Computed properties of TiAgIrAl (F-43m)

This crystal was built from TiRuIrAl (F-43m; itself made from RuIrAl2 by substitution) by replacing Ru by Ag.

Method
The geometry is from PBEsol (VASP, 500 eV cutoff) under symmetry constraints. Values from the machine-learned potential PET-OMAD-S and SCAN (GPAW) follow a separate relaxation.

Computing times, on virtual CPUs of a shared Intel Xeon server
Method | k-points | One run
PBEsol (VASP) | 11×11×11 | not given
SCAN (GPAW) | 11×11×11 | 1.9 min on 2 CPUs
PET-OMAD-S | n/a | under 1 s on 1 CPU
One run is the wall time to compute the 4-atom cell from scratch, at fixed geometry with those k-points, plus any analysis of its bands, orbitals and charges, which differs between methods.

The thermal expansion is from quasi-harmonic theory to first order, for the perfect crystal. Against 85 measured crystals, PBEsol's mean coefficient was typically 8% off in insulators and 12% in metals, mostly too low, and one time in ten a quarter off or more. The phonons were computed in supercells, with k-meshes of their own and a smearing of 0.3 eV. The learned potential's expansion is only a rough guide: typically 10% off PBEsol's, and at times a third or more. A metal's electrons add a small part, which the learned potential leaves out. The heat capacity is that of harmonic phonons and any free electrons at the static lattice, with the work of expansion. Against 97 measured crystals, PBEsol's heat capacity was typically 1.5% off, and one time in ten 5% or more.

Structure
The crystal is cubic, F-43m (No. 216), with a = 6.212 Å. Its sites are Al 4d (1/4, 1/4, 3/4); Ti 4c (1/4, 1/4, 1/4); Ag 4a (0, 0, 0); Ir 4b (0, 0, 1/2).

Properties
Formation energy (eV/atom): PBEsol gives −0.515, PET-OMAD-S gives −0.517
Volume per atom (Å³): PBEsol gives 14.98, PET-OMAD-S gives 14.92, SCAN gives 14.94
Mean linear thermal expansion coefficient at 300 K (10⁻⁶/K): PBEsol gives 10.8, PET-OMAD-S gives 11.3
Heat capacity at constant pressure at 300 K (J/(K·mol of atoms)): PBEsol gives 24.3, PET-OMAD-S gives 23.7

It has no band gap in PBEsol, and the states at the Fermi level are mainly Ti d and Ir d.

Stability
At 0 K, PBEsol finds no imaginary vibration at the zone centre.